Ba2NI (R-3m)

The starting structure is that of Ba6N3ClBr2 (P-3m1), with Cl replaced by I and Br replaced by I.

Method
VASP relaxed the cell in PBEsol, with PBE PAW potentials (N, I, Ba_sv), a 520 eV cutoff, Gaussian smearing of 0.1 eV. That geometry also served for the hybrid HSE06@PBE (GPAW). A copy was also relaxed with the machine-learned potential SevenNet-0 and LAK (VASP).

Computing times, on virtual CPUs of a shared server
Method | k-points | One run
PBEsol (VASP) | 11×11×11 | not given
LAK (VASP) | 11×11×11 | not given
HSE06@PBE (GPAW) | 6×6×6 | 20 min on 6 CPUs
SevenNet-0 | n/a | under 1 s on 1 CPU
One run is the wall time to compute the 4-atom cell from scratch, at fixed geometry with those k-points, plus any analysis of its bands, orbitals and charges, which differs between methods.

Spin-orbit coupling is left out of the properties listed below, though the crystal holds I. The formation energy's elemental references include the I2 molecule.

Structure
Trigonal, R-3m (No. 166, hexagonal axes), with a = 4.164 Å, c = 24.828 Å
N 3b (0, 0, 1/2)
I 3a (0, 0, 0)
Ba 6c (0, 0, 0.2252)

Ba has 3 I at 3.60 and 3 N at 2.81 Å.

Properties
Property | Method and value
Band gap (eV) | PBEsol gives 0.99, HSE06@PBE gives 2.02, LAK gives 1.43
Formation energy (eV/atom) | PBEsol gives −1.161, SevenNet-0 gives −1.154, LAK gives −1.253
Volume per atom (Å³) | PBEsol gives 31.06, SevenNet-0 gives 32.40, LAK gives 33.54
Bulk modulus (GPa) | SevenNet-0 gives 36
Harmonic-mean electron mass (m_e) | PBEsol gives 0.515
Harmonic-mean hole mass (m_e) | PBEsol gives 1.46
Highest TO phonon at Γ (cm⁻¹) | PBEsol gives 332, SevenNet-0 gives 285

In PBEsol the gap is direct; the valence edge is mainly N p; the conduction edge is mainly Ba d.

Stability
At 0 K, PBEsol finds no imaginary vibration at the zone centre.